Crystal record: InAl3Sb3As (P3m1)

InAl3Sb3As was derived from GaAl3P3As (P3m1; itself made from AlP by substitution) by replacing Ga by In, then replacing P by Sb.

r2SCAN: meta-GGA DFT (VASP), gave the structure
HSE06: hybrid DFT (VASP), at the r2SCAN geometry
PBEsol: plane-wave DFT (VASP), relaxed for itself

Computing times, on virtual CPUs of a shared Intel Xeon server
Method | k-points | One run
r2SCAN (VASP) | 7×7×2 | not given
r2SCAN (GPAW) | 7×7×2 | 3.2 min on 4 CPUs
PBEsol (VASP) | 7×7×2 | not given
SCAN (GPAW) | 7×7×2 | 3.8 min on 2 CPUs
SCAN+rVV10 (VASP) | 7×7×2 | not given
HSE06 (VASP) | 10×10×4 | not given
One run is the wall time to compute the 8-atom cell from scratch, at fixed geometry with those k-points, plus any analysis of its bands, orbitals and charges, which differs between methods. HSE06 (VASP) takes its exact exchange from every second k-point along each axis.

Spin-orbit coupling is left out of the properties listed below, though the crystal holds Sb.

data_InAl3Sb3As
_symmetry_space_group_name_H-M 'P3m1'
_symmetry_Int_Tables_number 156
_cell_length_a 4.334
_cell_length_b 4.334
_cell_length_c 14.328
_cell_angle_alpha 90
_cell_angle_beta 90
_cell_angle_gamma 120
loop_
_atom_site_label
_atom_site_fract_x
_atom_site_fract_y
_atom_site_fract_z
Al1 0 0 0.0092
Al2 0.3333 0.6667 0.2616
Al3 0 0 0.4834
Sb1 0 0 0.1964
Sb2 0 0 0.6696
Sb3 0.3333 0.6667 0.946
In1 0.3333 0.6667 0.7492
As1 0.3333 0.6667 0.4347

Band gap (eV): r2SCAN gives 0.13, HSE06 gives 0.33, PBEsol gives 0.00
Formation energy (eV/atom): r2SCAN gives −0.280, PBEsol gives −0.126
Volume per atom (Å³): r2SCAN gives 29.13, PBEsol gives 28.89
Bulk modulus (GPa): PBEsol gives 53

The r2SCAN gap is so narrow that the bands may be crossed or inverted. The hybrid LC-ωPBE in the program VASP has no result, as it failed a test of convergence.

At 0 K, PBEsol finds no imaginary vibration at the zone centre.